Computed properties of CaSbO2Cl (P21/m)

CaSbO2Cl was derived from CaBiO2Cl (P21/m) by replacing Bi by Sb.

How was it computed?
Our DFT code relaxed the cell in r2SCAN, with our DFT code's soft PAW datasets, plane waves to 500 eV, Gaussian smearing of 0.02 eV. That geometry also served for the hybrid HSE06 (our DFT code). A copy was also relaxed with PBEsol (our DFT code).

Computing times, on virtual CPUs of a shared AMD EPYC server
Method | k-points | One run
r2SCAN (our DFT code) | 4×6×4 | 47 s on 1 CPU
PBEsol (our DFT code) | 4×6×4 | 28 s on 1 CPU
r2SCAN+D3(BJ) (our DFT code) | 4×6×4 | 26 s on 1 CPU
TASK (VASP) | 4×6×4 | not given
SOGGA11-X (VASP) | 2×4×2 | not given
HSE06 (our DFT code) | 2×4×2 | 39 s on 1 CPU
HSE06+BSE (VASP) | 5×7×4 | not given
One run is the wall time to compute the 10-atom cell from scratch, at fixed geometry with those k-points, plus any analysis of its bands, orbitals and charges, which differs between methods. The time of a method with +BSE in its name includes its semilocal bands and screening, but not the run whose gap it borrows.

Spin-orbit coupling is left out of the properties listed below, though the crystal holds Sb.

Where are the atoms?
Monoclinic, P21/m (No. 11), with a = 6.452 Å, b = 4.021 Å, c = 7.620 Å, β = 104.9°
O 2e (0.033, 1/4, 0.912), 2e (0.008, 1/4, 0.343)
Cl 2e (0.432, 1/4, 0.671)
Ca 2e (0.184, 3/4, 0.429)
Sb 2e (0.835, 1/4, 0.090)

What does the calculation predict?
Property | Method and value
Band gap (eV) | r2SCAN gives 3.75, HSE06 gives 4.40, PBEsol gives 3.26
Formation energy (eV/atom) | r2SCAN gives −2.287, PBEsol gives −2.139
Volume per atom (Å³) | r2SCAN gives 19.11, PBEsol gives 18.66
Mean static permittivity | r2SCAN gives 12.4, PBEsol gives 13.1
Bulk modulus (GPa) | PBEsol gives 49
Harmonic-mean electron mass (m_e) | r2SCAN gives 0.866, PBEsol gives 0.822

In r2SCAN the gap is indirect; the valence edge is mainly O p and Sb s. SOGGA11-X typically makes a semiconductor's gap 1.6 eV too wide. The hybrid SOGGA11-X in the program VASP disagrees on the band gap, giving 6.13 eV. Excitons were added by the Bethe-Salpeter equation (HSE06+BSE, in VASP), on PBEsol bands moved rigidly to the gap of HSE06. In tests, such excitons' binding energies lay up to 35% above those of published calculations. The ions are held still. In a polar crystal their screening weakens the real binding, at times severalfold if it is well under 1 eV. The equation's k-mesh and limited bands can put its refractive index 5% off, or 10% near the absorption edge. HSE06's gap is often 1 to 3 eV too narrow in a wide-gap crystal, and about 1 eV in a thin film, which puts the excitons too low by as much, and an index up to 15% too high. In HSE06+BSE, the lowest direct exciton's binding energy is 0.73 eV, the lowest bright exciton's energy is 4.25 eV and the mean refractive index at 589 nm is 2.14. The binding energy counts from the smallest direct gap, and that exciton is dark or weak.

What is known of its stability?
At 0 K, r2SCAN finds no imaginary vibration at the zone centre.